Orthorhombic Ca2LaSe3 from first principles

The starting structure is a calculated one from the Alexandria database (agm003429388).

The geometry is from r2SCAN (our DFT code, 500 eV cutoff) under symmetry constraints. Values from the hybrid HSE06 (our DFT code), PBEsol (VASP) and the machine-learned potential PET-OMAD-S follow a separate relaxation.

Computing times, on virtual CPUs of a shared AMD EPYC server
Method | k-points | One run
r2SCAN (our DFT code) | 10×10×10 | 2.1 min on 1 CPU
r2SCAN (GPAW) | 10×10×10 | not given
PBEsol (VASP) | 10×10×10 | not given
MS-PBEl (VASP) | 10×10×10 | not given
r2SCAN+SOC (our DFT code) | 10×10×10 | 2.5 min on 4 CPUs
HSE06 (our DFT code) | 8×8×8 | 42 s on 8 CPUs
PET-OMAD-S | n/a | under 1 s on 1 CPU
One run is the wall time to compute the 6-atom cell from scratch, at fixed geometry with those k-points, plus any analysis of its bands, orbitals and charges, which differs between methods.

HSE06 tends to make a metal's bands too wide and its moments too large, so a GGA is often nearer to measurement. The density of states is a broadened average over interpolated bands, and can be 20% or more from the value at the Fermi level itself.

data_Ca2LaSe3
_symmetry_space_group_name_H-M 'Immm'
_symmetry_Int_Tables_number 71
_cell_length_a 4.216
_cell_length_b 6.006
_cell_length_c 12.754
_cell_angle_alpha 90
_cell_angle_beta 90
_cell_angle_gamma 90
loop_
_atom_site_label
_atom_site_fract_x
_atom_site_fract_y
_atom_site_fract_z
Ca1 0 0 0.3331
Se1 0 0.5 0
Se2 0.5 0 0.1725
La1 0 0 0

Formation energy (eV/atom): r2SCAN gives −2.249, HSE06 gives −2.150, PBEsol gives −1.995, PET-OMAD-S gives −1.956
Volume per atom (Å³): r2SCAN gives 26.91, HSE06 gives 26.82, PBEsol gives 25.96, PET-OMAD-S gives 25.95
Bulk modulus (GPa): HSE06 gives 58, PET-OMAD-S gives 55
Density of states at E_F (states/eV per atom): r2SCAN gives 0.35, HSE06 gives 0.29, PBEsol gives 0.33
Shear modulus (GPa): HSE06 gives 35, PET-OMAD-S gives 28
Debye temperature from elasticity (K): HSE06 gives 301, PET-OMAD-S gives 270
Highest phonon at Γ (cm⁻¹): HSE06 gives 196, PET-OMAD-S gives 188

It has no band gap in r2SCAN, and the states at the Fermi level are mainly La d and Ca d. It has none in HSE06 either.

At 0 K, rVV10 in our DFT code finds no imaginary vibration at the zone centre.